Relaxed structures: Mg2SiO4

In Mg2SiO4 at 5 GPa, every Si atom was replaced by Ge or Sn. Each began in the structure of Mg2SiO4, and the atoms and the lattice relaxed at 5 GPa within its symmetry.

Mg2SiO4 (Cmc21), at 5 GPa, relaxed in BLYP (VASP):
{"group": "Cmc2_1", "cell": {"a": 2.792, "b": 9.456, "c": 9.429}, "sites": [["Mg", "4a", 0, 0.1087, 0.9987], ["Mg", "4a", 0, 0.3613, 0.8315], ["O", "4a", 0, 0.0055, 0.7483], ["O", "4a", 0, 0.2481, 0.6392], ["O", "4a", 0, 0.294, 0.359], ["O", "4a", 0, 0.4558, 0.0223], ["Si", "4a", 0, 0.373, 0.1857]]}

Mg2SiO4 (Cmc21), at 5 GPa, relaxed in r2SCAN+D3(BJ) (our DFT code):
{"group": "Cmc2_1", "cell": {"a": 2.733, "b": 9.245, "c": 9.263}, "sites": [["Mg", "4a", 0, 0.1109, 0.0023], ["Mg", "4a", 0, 0.3621, 0.8313], ["O", "4a", 0, 0.0057, 0.7464], ["O", "4a", 0, 0.2498, 0.6383], ["O", "4a", 0, 0.2942, 0.3588], ["O", "4a", 0, 0.4547, 0.0217], ["Si", "4a", 0, 0.3728, 0.1858]]}

Mg2SiO4 (Cmc21), at 5 GPa, relaxed in PBEsol+D3(BJ) (SIESTA):
{"group": "Cmc2_1", "cell": {"a": 2.748, "b": 9.281, "c": 9.24}, "sites": [["Mg", "4a", 0, 0.1096, 0.003], ["Mg", "4a", 0, 0.3611, 0.8311], ["O", "4a", 0, 0.005, 0.7465], ["O", "4a", 0, 0.2508, 0.6375], ["O", "4a", 0, 0.2947, 0.36], ["O", "4a", 0, 0.4545, 0.0208], ["Si", "4a", 0, 0.3727, 0.1859]]}

Mg2GeO4 (Cmc21), at 5 GPa, relaxed in r2SCAN (our DFT code):
{"group": "Cmc2_1", "cell": {"a": 2.833, "b": 9.485, "c": 9.496}, "sites": [["Ge", "4a", 0, 0.3719, 0.1855], ["Mg", "4a", 0, 0.1097, 0.9975], ["Mg", "4a", 0, 0.362, 0.8313], ["O", "4a", 0, 0.0024, 0.7517], ["O", "4a", 0, 0.2571, 0.638], ["O", "4a", 0, 0.2887, 0.3644], ["O", "4a", 0, 0.4597, 0.0164]]}

Mg2GeO4 (Cmc21), at 5 GPa, relaxed in PBEsol (our DFT code):
{"group": "Cmc2_1", "cell": {"a": 2.842, "b": 9.514, "c": 9.499}, "sites": [["Ge", "4a", 0, 0.372, 0.1855], ["Mg", "4a", 0, 0.1094, 0.998], ["Mg", "4a", 0, 0.3616, 0.8312], ["O", "4a", 0, 0.0018, 0.7515], ["O", "4a", 0, 0.2578, 0.6377], ["O", "4a", 0, 0.289, 0.3649], ["O", "4a", 0, 0.4599, 0.0158]]}

Mg2GeO4 (Cmc21), at 5 GPa, relaxed in BLYP (VASP):
{"group": "Cmc2_1", "cell": {"a": 2.896, "b": 9.694, "c": 9.682}, "sites": [["Ge", "4a", 0, 0.3715, 0.1853], ["Mg", "4a", 0, 0.1072, 0.9906], ["Mg", "4a", 0, 0.3618, 0.8314], ["O", "4a", 0, 0.003, 0.7562], ["O", "4a", 0, 0.2575, 0.6392], ["O", "4a", 0, 0.2866, 0.3661], ["O", "4a", 0, 0.4619, 0.0159]]}

Mg2GeO4 (Cmc21), at 5 GPa, relaxed in r2SCAN+D3(BJ) (our DFT code):
{"group": "Cmc2_1", "cell": {"a": 2.823, "b": 9.446, "c": 9.462}, "sites": [["Ge", "4a", 0, 0.3719, 0.1855], ["Mg", "4a", 0, 0.1102, 0.9982], ["Mg", "4a", 0, 0.3622, 0.8313], ["O", "4a", 0, 0.0022, 0.7514], ["O", "4a", 0, 0.2578, 0.6377], ["O", "4a", 0, 0.2885, 0.3646], ["O", "4a", 0, 0.4597, 0.0161]]}

Mg2GeO4 (Cmc21), at 5 GPa, relaxed in HSE06 (our DFT code):
{"group": "Cmc2_1", "cell": {"a": 2.829, "b": 9.486, "c": 9.487}, "sites": [["Ge", "4a", 0, 0.372, 0.1857], ["Mg", "4a", 0, 0.109, 0.9962], ["Mg", "4a", 0, 0.3618, 0.8313], ["O", "4a", 0, 0.003, 0.7521], ["O", "4a", 0, 0.2562, 0.6384], ["O", "4a", 0, 0.2888, 0.3642], ["O", "4a", 0, 0.4598, 0.0167]]}

Mg2GeO4 (Cmc21), at 5 GPa, relaxed in PBEsol+D3(BJ) (SIESTA):
{"group": "Cmc2_1", "cell": {"a": 2.849, "b": 9.523, "c": 9.434}, "sites": [["Ge", "4a", 0, 0.3719, 0.1853], ["Mg", "4a", 0, 0.1081, 0.999], ["Mg", "4a", 0, 0.3602, 0.8309], ["O", "4a", 0, 0.0002, 0.7516], ["O", "4a", 0, 0.26, 0.6369], ["O", "4a", 0, 0.2892, 0.3666], ["O", "4a", 0, 0.4598, 0.0143]]}

Mg2SnO4 (Cmc21), at 5 GPa, relaxed in r2SCAN (our DFT code):
{"group": "Cmc2_1", "cell": {"a": 2.966, "b": 9.795, "c": 9.908}, "sites": [["Mg", "4a", 0, 0.1076, 0.9819], ["Mg", "4a", 0, 0.3647, 0.8336], ["O", "4a", 0, 0.0037, 0.7651], ["O", "4a", 0, 0.2711, 0.6399], ["O", "4a", 0, 0.2775, 0.3718], ["O", "4a", 0, 0.4681, 0.0088], ["Sn", "4a", 0, 0.3684, 0.1837]]}

Mg2SnO4 (Cmc21), at 5 GPa, relaxed in PBEsol (our DFT code):
{"group": "Cmc2_1", "cell": {"a": 2.971, "b": 9.818, "c": 9.898}, "sites": [["Mg", "4a", 0, 0.1077, 0.9825], ["Mg", "4a", 0, 0.3646, 0.8334], ["O", "4a", 0, 0.0035, 0.7653], ["O", "4a", 0, 0.2722, 0.6393], ["O", "4a", 0, 0.2774, 0.3722], ["O", "4a", 0, 0.4683, 0.0085], ["Sn", "4a", 0, 0.3682, 0.1836]]}

Mg2SnO4 (Cmc21), at 5 GPa, relaxed in BLYP (VASP):
{"group": "Cmc2_1", "cell": {"a": 3.029, "b": 9.981, "c": 10.126}, "sites": [["Mg", "4a", 0, 0.1032, 0.974], ["Mg", "4a", 0, 0.3626, 0.8343], ["O", "4a", 0, 0.0033, 0.7687], ["O", "4a", 0, 0.2699, 0.643], ["O", "4a", 0, 0.2781, 0.3734], ["O", "4a", 0, 0.4688, 0.0081], ["Sn", "4a", 0, 0.369, 0.1834]]}

Mg2SnO4 (Cmc21), at 5 GPa, relaxed in r2SCAN+D3(BJ) (our DFT code):
{"group": "Cmc2_1", "cell": {"a": 2.955, "b": 9.757, "c": 9.866}, "sites": [["Mg", "4a", 0, 0.1084, 0.9832], ["Mg", "4a", 0, 0.365, 0.8335], ["O", "4a", 0, 0.0034, 0.7646], ["O", "4a", 0, 0.2721, 0.6392], ["O", "4a", 0, 0.2771, 0.3719], ["O", "4a", 0, 0.4681, 0.0086], ["Sn", "4a", 0, 0.3682, 0.1836]]}

Mg2SnO4 (Cmc21), at 5 GPa, relaxed in HSE06 (our DFT code):
{"group": "Cmc2_1", "cell": {"a": 2.965, "b": 9.79, "c": 9.905}, "sites": [["Mg", "4a", 0, 0.1061, 0.9798], ["Mg", "4a", 0, 0.3639, 0.8338], ["O", "4a", 0, 0.0039, 0.7652], ["O", "4a", 0, 0.2694, 0.6409], ["O", "4a", 0, 0.2783, 0.3718], ["O", "4a", 0, 0.4678, 0.0092], ["Sn", "4a", 0, 0.3687, 0.1839]]}

Mg2SnO4 (Cmc21), at 5 GPa, relaxed in PBEsol+D3(BJ) (SIESTA):
{"group": "Cmc2_1", "cell": {"a": 2.977, "b": 9.826, "c": 9.834}, "sites": [["Mg", "4a", 0, 0.1077, 0.9833], ["Mg", "4a", 0, 0.3648, 0.8328], ["O", "4a", 0, 0.004, 0.7667], ["O", "4a", 0, 0.2759, 0.3736], ["O", "4a", 0, 0.2765, 0.6381], ["O", "4a", 0, 0.4688, 0.0072], ["Sn", "4a", 0, 0.3668, 0.183]]}
